Ge2SnSe2Te (Imm2)

This crystal was derived from Pb2SnSe2Te (Imm2; itself made from PbSe by substitution) by replacing Pb by Ge.

VASP relaxed the cell in PBEsol, with PBE PAW potentials (Ge_d, Se, Sn_d, Te), a 500 eV cutoff, Gaussian smearing of 0.1 eV. A copy was also relaxed with the machine-learned potential PET-MAD-S 1.6.

Computing times, on virtual CPUs of a shared server
Method | k-points | One run
PBEsol (VASP) | 8×8×8 | 4 min on 2 CPUs
PET-MAD-S 1.6 | n/a | under 1 s on 1 CPU
One run is the wall time to compute the 6-atom cell from scratch, at fixed geometry with those k-points, plus any analysis of its bands, orbitals and charges, which differs between methods.

A machine-learned potential finds that this structure, once disturbed, distorts and gains at least 6 meV per atom.

Property | Method and value
Formation energy (eV/atom) | PBEsol gives −0.237, PET-MAD-S 1.6 gives −0.178
Volume per atom (Å³) | PBEsol gives 24.86, PET-MAD-S 1.6 gives 26.46

It has no band gap in PBEsol.

At 0 K, PET-MAD-S 1.6 finds it unstable, with imaginary vibration at the zone centre (down to 108i cm⁻¹).

The crystal is orthorhombic (Imm2). Its primitive cell in POSCAR format:
Ge2SnSe2Te
1.0
-4.0829 0 0
0 5.8242 0
2.0415 -2.9121 -6.2725
Se Sn Te Ge
2 1 1 2
Direct
0.9947 0.4947 0.9893
0.6819 0.1819 0.3638
0.6494 0.6494 0.2987
0.35 0.85 0.7
0.0025 0.0025 0.0051
0.3216 0.3216 0.6431

Sn has 4 Se at 2.82 to 2.94 and 2 Te at 3.24 Å; Ge has 4 Se at 2.69 to 3.04 and 2 Te at 2.80 to 2.93 Å.